CdZnH4 (Cmmm)

CdZnH4 was modelled from MgZnF4 (Cmmm; itself made from MgF2 by substitution) by replacing F by H, then replacing Mg by Cd.

Structure relaxed by PBE in the program VASP. Also run on that structure: r2SCAN (Quantum ESPRESSO). Relaxed separately: the machine-learned potential SevenNet-l3i5 and LDA (GPAW).

Computing times, on virtual CPUs of a shared server
Method | k-points | One run
PBE (VASP) | 8×8×12 | not given
LDA (GPAW) | 8×8×12 | 54 s on 2 CPUs
r2SCAN (Quantum ESPRESSO) | 8×8×12 | not given
SevenNet-l3i5 | n/a | under 1 s on 1 CPU
One run is the wall time to compute the 6-atom cell from scratch, at fixed geometry with those k-points, plus any analysis of its bands, orbitals and charges, which differs between methods.

A machine-learned potential finds that this structure, once disturbed, distorts and gains at least 100 meV per atom.

data_CdZnH4
_symmetry_space_group_name_H-M 'Cmmm'
_symmetry_Int_Tables_number 65
_cell_length_a 6.473
_cell_length_b 6.489
_cell_length_c 2.955
_cell_angle_alpha 90
_cell_angle_beta 90
_cell_angle_gamma 90
loop_
_atom_site_label
_atom_site_fract_x
_atom_site_fract_y
_atom_site_fract_z
H1 0 0.2761 0
H2 0.1874 0 0.5
Cd1 0 0.5 0.5
Zn1 0 0 0

Band gap (eV): PBE gives 0.44, r2SCAN gives 0.86, LDA gives 0.02
Formation energy (eV/atom): PBE gives 0.276, SevenNet-l3i5 gives 0.287, LDA gives 0.141
Volume per atom (Å³): PBE gives 10.34, SevenNet-l3i5 gives 10.21, LDA gives 9.45
Bulk modulus (GPa): SevenNet-l3i5 gives 54

In PBE the gap is indirect; the conduction edge is mainly Zn s.

At 0 K, SevenNet-l3i5 finds no imaginary vibration in a supercell of 48 atoms. In PBE it is unstable against its elements.